Computed properties of Al2GeTe (I-42d)

The starting structure is a calculated one from the Alexandria database (agm002789790).

How was it computed?
We optimised the atoms and lattice with plane-wave r2SCAN in our DFT code, keeping the symmetry. We then ran the hybrid HSE06 (our DFT code) and the hybrid B3LYP+SOC (our DFT code) on the result. For comparison we relaxed it with PBEsol (our DFT code).

Computing times, on virtual CPUs of a shared AMD EPYC server
Method | k-points | One run
r2SCAN (our DFT code) | 6×6×6 | 59 s on 1 CPU
PBEsol (our DFT code) | 6×6×6 | 33 s on 1 CPU
SCAN (GPAW) | 6×6×6 | not given
HSE06 (our DFT code) | 3×3×3 | 43 s on 1 CPU
B3LYP+SOC (our DFT code) | 3×3×3 | 2.4 min on 2 CPUs
One run is the wall time to compute the 8-atom cell from scratch, at fixed geometry with those k-points, plus any analysis of its bands, orbitals and charges, which differs between methods.

B3LYP is a global hybrid with parameters that were fitted to molecules.

Where are the atoms?
The crystal is tetragonal, I-42d (No. 122), with a = 5.983 Å, c = 11.962 Å. Its sites are Al 8d (1/4, 0.293, 0.3750); Ge 4a (0, 0, 0); Te 4b (0, 0, 1/2). Al has 2 Ge at 2.45 and 2 Te at 2.75 Å.

What does the calculation predict?
Band gap (eV): r2SCAN gives 1.36, HSE06 gives 1.63, PBEsol gives 0.98, B3LYP+SOC gives 2.09
Formation energy (eV/atom): r2SCAN gives −0.272, PBEsol gives −0.154
Volume per atom (Å³): r2SCAN gives 26.76, PBEsol gives 26.56
Mean static permittivity: r2SCAN gives 12.4
Bulk modulus (GPa): PBEsol gives 54
Harmonic-mean hole mass (m_e): r2SCAN gives 0.23, PBEsol gives 0.20
Long-wavelength refractive index: r2SCAN gives 3.17
Shear modulus (GPa): PBEsol gives 29
Debye temperature from elasticity (K): PBEsol gives 299
Highest TO phonon at Γ (cm⁻¹): r2SCAN gives 387, PBEsol gives 381

In r2SCAN the gap is direct; the valence edge is mainly Ge p and Te p; the conduction edge is mainly Al p.

What is known of its stability?
At 0 K, r2SCAN finds no imaginary vibration at the zone centre.